Crystal record: EuCuAlF6 (P-31c)

The starting structure is that of LiSrGaF6 (P-31c), with Sr replaced by Eu, Li replaced by Cu, and Ga replaced by Al.

Method
VASP relaxed the atoms and the lattice in PBE+U, with PBE PAW potentials (F, Al, Cu, Eu), a 520 eV cutoff, Gaussian smearing of 0.05 eV, U = 6 eV on Eu f and 5×5×2 k-points along the computed cell's own vectors. The spins are collinear and spin–orbit coupling is left out, so no moment has an orbital part. An atom's moment is the part within a sphere round it, so the atoms' moments needn't add up to the cell's. In a test, a search of spin orders like the one below ended with antiparallel spins for three in four known antiferromagnets, and with parallel ones for seven in eight ferromagnets.

Computing times, on virtual CPUs of a shared server
Method | k-points | Work | Runs | Total CPU time
PBE+U (VASP) | 5×5×2 | 1 cell of 18 atoms, relaxed | 5 | 2.1 h
A total includes any relaxation, mostly from another method's geometry, and further runs for band edges, spin states, other properties or references, whose cells and meshes can differ.

A machine-learned potential finds that the relaxed structure, once disturbed, distorts and gains about 10 meV per atom or more. The PBE+U formation energy is against the pure elements, each relaxed by the same method. It includes the fitted corrections of Wang et al. (2021) that the Materials Project uses: −0.462 eV for each F. In a test on known compounds, such values lay typically 0.05 eV per atom from measured enthalpies, and over 0.18 in one case of ten. It doesn't show whether the crystal is stable against other compounds.

Structure
The crystal is trigonal (P-31c). Its 18-atom cell in POSCAR format:
EuCuAlF6
1.0
5.4737 0 0
-2.7368 4.7404 0
0 0 10.096
F Al Cu Eu
12 2 2 2
Direct
0.6658 0.058 0.6457
0.3342 0.942 0.3543
0.942 0.6078 0.6457
0.6658 0.6078 0.8543
0.058 0.3922 0.3543
0.3342 0.3922 0.1457
0.3922 0.3342 0.6457
0.942 0.3342 0.8543
0.6078 0.6658 0.3543
0.058 0.6658 0.1457
0.3922 0.058 0.8543
0.6078 0.942 0.1457
0.6667 0.3333 0.75
0.3333 0.6667 0.25
0.3333 0.6667 0.75
0.6667 0.3333 0.25
0 0 0.5
0 0 0

Spin moments in μB, in the same order of atoms:
PBE+U: 0.00 0.00 0.00 0.00 0.00 0.00 0.00 0.00 0.00 0.00 0.00 0.00 0.00 0.00 0.00 0.00 6.74 6.74

Results
Property | Method and value
Net spin moment of the 18-atom cell | PBE+U gives 14.00 μB
Formation energy | PBE+U gives −3.339 eV/atom
Volume | PBE+U gives 14.55 Å³ per atom

In PBE+U the state given has parallel spins, and a gap at the computed k-points. Its spins started with sizes of 1 μB on Cu and 7 μB on Eu. The crystal was first relaxed from a start with parallel spins, and one other pattern of signs was then tried at that geometry. The first state is the one given. The other had antiparallel spins that cancel, and lay within 1 meV per atom of Eu of it, above or below. So small a difference leaves the true order open. The relaxation kept the symmetry of the atoms and their starting spins. Any distortions of under 0.02 Å were then averaged out.